Ba3In2P4 (C2/m)

This crystal was built from Ba3In2As4 (C2/m) by replacing As by P.

VASP relaxed the cell in r2SCAN, with PBE PAW potentials (P, In_d, Ba_sv_GW), a 520 eV cutoff, Gaussian smearing of 0.1 eV. A copy was also relaxed with the hybrid HSE06 (VASP), PBEsol (VASP) and the machine-learned potential SevenNet-0.

Computing times, on virtual CPUs of a shared AMD EPYC server
Method | k-points | One run
r2SCAN (VASP) | 7×7×7 | not given
r2SCAN (GPAW) | 7×7×7 | 14 min on 8 CPUs
PBEsol (VASP) | 7×7×7 | not given
HSE06 (VASP) | 3×3×3 | not given
SevenNet-0 | n/a | under 1 s on 1 CPU
One run is the wall time to compute the 9-atom cell from scratch, at fixed geometry with those k-points, plus any analysis of its bands, orbitals and charges, which differs between methods. Semilocal runs correct the energies, forces and stresses of HSE06 (VASP) for a coarse k-mesh, and a single run's time leaves them out.

The formation energy's elemental references include orthorhombic P. The HSE06 k-mesh is coarse, which can put its gap about 0.1 eV off.

The crystal is monoclinic (C2/m). Its primitive cell in POSCAR format:
Ba3In2P4
1.0
0 -4.3794 0
-7.3878 2.1897 -0.0038
-1.7102 2.1897 -8.3409
P In Ba
4 2 3
Direct
0.895 0.1925 0.5976
0.105 0.8075 0.4024
0.684 0.2722 0.0959
0.316 0.7278 0.9041
0.6868 0.0277 0.3459
0.3132 0.9723 0.6541
0 0 0
0.6299 0.5144 0.7454
0.3701 0.4856 0.2546

Property | Method and value
Band gap (eV) | r2SCAN gives 0.49, HSE06 gives 0.93, PBEsol gives 0.10
Formation energy (eV/atom) | r2SCAN gives −0.971, HSE06 gives −0.893, PBEsol gives −0.795, SevenNet-0 gives −0.816
Volume per atom (Å³) | r2SCAN gives 29.98, HSE06 gives 29.94, PBEsol gives 28.45, SevenNet-0 gives 30.56
Bulk modulus (GPa) | SevenNet-0 gives 33
Harmonic-mean electron mass (m_e) | r2SCAN gives 0.344
Harmonic-mean hole mass (m_e) | r2SCAN gives 0.49

In r2SCAN the gap is indirect; the valence edge is mainly P p.

At 0 K, SevenNet-0 finds no imaginary vibration in a supercell of 18 atoms.